Relaxed structures: Ga2AsSb

In Ga2AsSb, every Ga atom was replaced by B, Al or In. Each began in the structure of Ga2AsSb, and the atoms and the lattice relaxed within its symmetry.

Al2AsSb (P-4m2), held on the lattice of Ga2AsSb, relaxed in PBEsol (GPAW):
{"group": "P-4m2", "cell": {"a": 4.178, "c": 5.901}, "sites": [["Al", "2g", 0, 0.5, 0.2313], ["As", "1b", 0.5, 0.5, 0], ["Sb", "1d", 0, 0, 0.5]]}
